Relaxed structures: Mg2ZnSi

Films of Mg2ZnSi with (010) faces were cut to different thicknesses. Each has the bulk's composition, and bare surfaces. Indices refer to the conventional cell of the ordered crystal (Amm2). The in-plane lattice was held at the bulk's, and all atoms relaxed.

Mg2ZnSi (Amm2), relaxed in r2SCAN:
{"group": "Amm2", "cell": {"a": 3.991, "b": 3.951, "c": 9.506}, "sites": [["Mg", "2a", 0, 0, 0.0001], ["Mg", "2b", 0.5, 0, 0.2863], ["Si", "2b", 0.5, 0, 0.5726], ["Zn", "2a", 0, 0, 0.7152]]}

Mg2ZnSi (Amm2), relaxed in PBEsol:
{"group": "Amm2", "cell": {"a": 3.986, "b": 3.896, "c": 9.538}, "sites": [["Mg", "2a", 0, 0, 0.9985], ["Mg", "2b", 0.5, 0, 0.2879], ["Si", "2b", 0.5, 0, 0.5723], ["Zn", "2a", 0, 0, 0.7156]]}

The (010) surface of Mg2ZnSi (Amm2), 5.8 Å film, relaxed in r2SCAN:
12
Lattice="9.5043 0 0 0 3.9913 0 0 0 16.896" pbc="T T F"
Zn 7.5 0 6.455
Si 8.786 1.996 6.527
Mg 4.812 0 6.67
Mg 1.939 1.996 6.698
Mg 0.011 0 8.448
Zn 2.671 0 8.448
Si 4.111 1.996 8.448
Mg 6.794 1.996 8.448
Mg 4.812 0 10.226
Mg 1.939 1.996 10.198
Zn 7.5 0 10.441
Si 8.786 1.996 10.369

The (010) surface of Mg2ZnSi (Amm2), 5.8 Å film, relaxed in PBEsol:
12
Lattice="9.538 0 0 0 3.9855 0 0 0 16.896" pbc="T T F"
Zn 7.526 0 6.464
Si 8.817 1.993 6.531
Mg 4.837 0 6.665
Mg 1.942 1.993 6.695
Mg 0.014 0 8.448
Zn 2.683 0 8.448
Si 4.122 1.993 8.448
Mg 6.813 1.993 8.448
Mg 4.837 0 10.231
Mg 1.942 1.993 10.201
Zn 7.526 0 10.432
Si 8.817 1.993 10.365

The (010) surface of Mg2ZnSi (Amm2), 7.8 Å film, relaxed in r2SCAN:
16
Lattice="9.5043 0 0 0 3.9913 0 0 0 18.844" pbc="T T F"
Zn 7.49 0 6.347
Si 8.802 1.996 6.423
Mg 4.873 0 6.725
Mg 1.871 1.996 6.809
Mg 9.464 0 8.413
Si 4.088 1.996 8.361
Mg 6.84 1.996 8.393
Zn 2.684 0 8.486
Mg 4.712 0 10.431
Zn 7.436 0 10.358
Mg 2.088 1.996 10.451
Si 8.84 1.996 10.483
Mg 6.623 1.996 12.035
Mg 0.121 0 12.119
Si 4.05 1.996 12.421
Zn 2.738 0 12.497

The (010) surface of Mg2ZnSi (Amm2), 7.8 Å film, relaxed in PBEsol:
16
Lattice="9.538 0 0 0 3.9855 0 0 0 18.844" pbc="T T F"
Zn 7.515 0 6.389
Si 8.835 1.993 6.454
Mg 4.89 0 6.734
Mg 1.887 1.993 6.805
Mg 9.514 0 8.428
Si 4.101 1.993 8.392
Mg 6.845 1.993 8.406
Zn 2.688 0 8.502
Zn 7.457 0 10.342
Mg 4.745 0 10.416
Mg 2.076 1.993 10.438
Si 8.87 1.993 10.452
Mg 6.657 1.993 12.039
Mg 0.121 0 12.11
Si 4.066 1.993 12.39
Zn 2.746 0 12.455

The (010) surface of Mg2ZnSi (Amm2), 9.7 Å film, relaxed in r2SCAN:
20
Lattice="9.5043 0 0 0 3.9913 0 0 0 20.792" pbc="T T F"
Zn 7.487 0 6.313
Si 8.792 1.996 6.38
Mg 4.881 0 6.767
Mg 1.862 1.996 6.859
Mg 9.431 0 8.372
Mg 6.853 1.996 8.383
Zn 2.676 0 8.541
Si 4.108 1.996 8.487
Mg 4.835 0 10.396
Zn 7.482 0 10.396
Mg 1.973 1.996 10.396
Si 8.81 1.996 10.396
Zn 2.676 0 12.251
Si 4.108 1.996 12.305
Mg 9.431 0 12.42
Mg 6.853 1.996 12.41
Mg 1.862 1.996 13.933
Mg 4.881 0 14.025
Si 8.792 1.996 14.412
Zn 7.487 0 14.479

The (010) surface of Mg2ZnSi (Amm2), 9.7 Å film, relaxed in PBEsol:
20
Lattice="9.538 0 0 0 3.9855 0 0 0 20.792" pbc="T T F"
Zn 7.509 0 6.346
Si 8.822 1.993 6.407
Mg 4.895 0 6.772
Mg 1.876 1.993 6.859
Mg 9.477 0 8.399
Mg 6.866 1.993 8.405
Si 4.12 1.993 8.512
Zn 2.686 0 8.563
Mg 4.866 0 10.396
Zn 7.503 0 10.396
Mg 1.966 1.993 10.396
Si 8.848 1.993 10.396
Zn 2.686 0 12.229
Si 4.12 1.993 12.28
Mg 9.477 0 12.393
Mg 6.866 1.993 12.387
Mg 1.876 1.993 13.933
Mg 4.895 0 14.02
Zn 7.509 0 14.446
Si 8.822 1.993 14.385

The (010) surface of Mg2ZnSi (Amm2), 11.7 Å film, relaxed in r2SCAN:
24
Lattice="9.5043 0 0 0 3.9913 0 0 0 22.74" pbc="T T F"
Zn 7.514 0 6.397
Si 8.777 1.996 6.412
Mg 4.917 0 6.803
Mg 1.839 1.996 6.836
Mg 9.448 0 8.423
Si 4.086 1.996 8.405
Mg 6.842 1.996 8.427
Zn 2.662 0 8.48
Mg 4.791 0 10.367
Mg 1.999 1.996 10.395
Zn 7.468 0 10.459
Si 8.824 1.996 10.473
Zn 2.715 0 12.281
Si 4.072 1.996 12.267
Mg 6.751 1.996 12.345
Mg 0.039 0 12.373
Mg 4.696 0 14.317
Zn 7.414 0 14.26
Mg 2.09 1.996 14.313
Si 8.839 1.996 14.335
Mg 0.165 0 15.937
Mg 6.591 1.996 15.904
Zn 2.762 0 16.343
Si 4.025 1.996 16.328

The (010) surface of Mg2ZnSi (Amm2), 11.7 Å film, relaxed in PBEsol:
24
Lattice="9.538 0 0 0 3.9855 0 0 0 22.74" pbc="T T F"
Zn 7.531 0 6.452
Si 8.813 1.993 6.456
Mg 4.926 0 6.827
Mg 1.857 1.993 6.858
Zn 2.672 0 8.525
Mg 9.495 0 8.464
Si 4.099 1.993 8.459
Mg 6.852 1.993 8.466
Mg 4.825 0 10.382
Mg 1.992 1.993 10.408
Zn 7.491 0 10.47
Si 8.86 1.993 10.478
Zn 2.722 0 12.27
Si 4.091 1.993 12.262
Mg 6.761 1.993 12.332
Mg 0.056 0 12.358
Zn 7.441 0 14.215
Mg 4.726 0 14.276
Mg 2.083 1.993 14.274
Si 8.868 1.993 14.281
Mg 0.157 0 15.913
Mg 6.626 1.993 15.882
Zn 2.762 0 16.288
Si 4.044 1.993 16.284
